Relaxed structures: Sn3Ge2Se10

Sheets with different numbers of layers were taken from layered Sn3Ge2Se10, stacked as in the bulk. Each sheet stands free in vacuum, and its atoms and in-plane lattice relaxed.

Sn3Ge2Se10 (C2/m), relaxed in rVV10:
{"group": "C2/m", "cell": {"a": 13.639, "b": 3.866, "c": 14.601, "beta": 94.99}, "sites": [["Ge", "4i", 0.2059, 0, 0.5964], ["Se", "4i", 0.0358, 0, 0.6706], ["Se", "4i", 0.0723, 0.5, 0.1246], ["Se", "4i", 0.1319, 0.5, 0.4843], ["Se", "4i", 0.1782, 0, 0.919], ["Se", "4i", 0.22, 0, 0.2907], ["Sn", "2a", 0, 0, 0], ["Sn", "4i", 0.1066, 0.5, 0.7948]]}

A sheet of Sn3Ge2Se10 (C2/m), 1 layer, relaxed in r2SCAN+D3(BJ):
15
Lattice="3.7326 0 0 -1.8663 16.1425 0 0 0 16.2806" pbc="T T F"
Se 0 2.182 6.511
Se 1.866 5.551 6.584
Se 1.866 11.669 6.641
Se 0 15.003 6.57
Se 0 8.607 6.682
Sn 0 0 8.14
Sn 1.866 3.32 8.079
Ge 0 6.528 8.104
Ge 1.866 9.614 8.176
Sn 0 12.822 8.202
Se 0 4.473 9.639
Se 1.866 7.535 9.599
Se 1.866 1.14 9.711
Se 0 10.592 9.697
Se 1.866 13.961 9.769

A sheet of Sn3Ge2Se10 (C2/m), 1 layer, relaxed in rVV10:
15
Lattice="3.8138 0 0 -1.9069 16.467 0 0 0 16.2806" pbc="T T F"
Se 0 2.227 6.472
Se 1.907 5.662 6.539
Se 0 15.305 6.53
Se 0 8.781 6.632
Se 1.907 11.907 6.596
Sn 0 0 8.14
Sn 1.907 3.39 8.078
Ge 0 6.663 8.103
Ge 1.907 9.804 8.178
Sn 0 13.078 8.202
Se 1.907 7.686 9.648
Se 0 4.56 9.685
Se 0 10.805 9.742
Se 1.907 1.162 9.751
Se 1.907 14.24 9.809

A sheet of Sn3Ge2Se10 (C2/m), 2 layers, relaxed in r2SCAN+D3(BJ):
30
Lattice="3.7359 0 0 -1.8679 16.156 0 0 0 22.2309" pbc="T T F"
Se -0.003 2.218 6.387
Se -0.003 15.038 6.426
Se 1.864 5.581 6.479
Se 1.865 11.686 6.514
Se -0.003 8.629 6.581
Sn 3.733 0.024 7.994
Sn 1.865 3.346 7.965
Ge -0.003 6.55 8.005
Ge 1.865 9.637 8.07
Sn -0.003 12.854 8.058
Se -0.003 4.492 9.531
Se 1.865 7.556 9.5
Se 1.865 1.154 9.575
Se -0.003 10.628 9.579
Se 1.865 13.994 9.618
Se 0.003 15.1 12.613
Se 0.003 2.309 12.652
Se 1.871 5.381 12.731
Se 0.003 8.445 12.7
Se 1.871 11.783 12.656
Sn 0.003 0.083 14.173
Ge 1.871 3.3 14.16
Ge 0.003 6.387 14.226
Sn 0.003 12.913 14.237
Sn 1.871 9.591 14.266
Se 1.871 1.251 15.717
Se 0.003 4.308 15.65
Se 1.872 7.356 15.752
Se 0.003 10.72 15.844
Se 1.871 14.056 15.805

A sheet of Sn3Ge2Se10 (C2/m), 2 layers, relaxed in rVV10:
30
Lattice="3.8335 0 0 -1.9167 16.5562 0 0 0 22.2309" pbc="T T F"
Se -0.001 2.248 6.431
Se 1.916 5.702 6.526
Se -0.001 15.384 6.476
Se -0.001 8.823 6.643
Se 1.916 11.946 6.575
Sn 1.916 3.409 8.041
Sn 3.833 0.002 8.077
Ge -0.001 6.689 8.1
Sn -0.001 13.146 8.147
Ge 1.916 9.846 8.185
Se 1.916 1.165 9.698
Se -0.001 4.571 9.659
Se 1.916 7.707 9.652
Se -0.001 10.875 9.731
Se 1.916 14.319 9.745
Se 0.001 2.383 12.5
Se 1.918 12.093 12.533
Se 0.001 15.495 12.486
Se 1.918 5.55 12.579
Se 0.001 8.687 12.572
Ge 1.918 3.412 14.046
Sn 0.001 0.112 14.084
Ge 0.001 6.569 14.131
Sn 1.918 9.849 14.19
Sn 0.001 13.255 14.154
Se 0.001 4.434 15.588
Se 1.918 1.312 15.656
Se 1.918 7.555 15.705
Se 0.001 11.009 15.8
Se 1.918 14.429 15.755
